Relaxed structures: GaAl2N3

In GaAl2N3, a fraction x of the Ga atoms was replaced by In. Every composition used one cell of 12 atoms with 2 of these sites, and the atoms and the lattice relaxed.

InAl2N3 (R3), relaxed in PBE (VASP):
{"group": "R3", "cell": {"a": 5.665, "c": 15.939}, "sites": [["Al", "3a", 0, 0, 0.166], ["Al", "9b", 0.0022, 0.6604, 0.6678], ["In", "3a", 0, 0, 0.5047], ["In", "3a", 0, 0, 0.8294], ["N", "3a", 0, 0, 0.2915], ["N", "3a", 0, 0, 0.641], ["N", "3a", 0, 0, 0.9654], ["N", "9b", 0.0076, 0.7011, 0.1196]]}
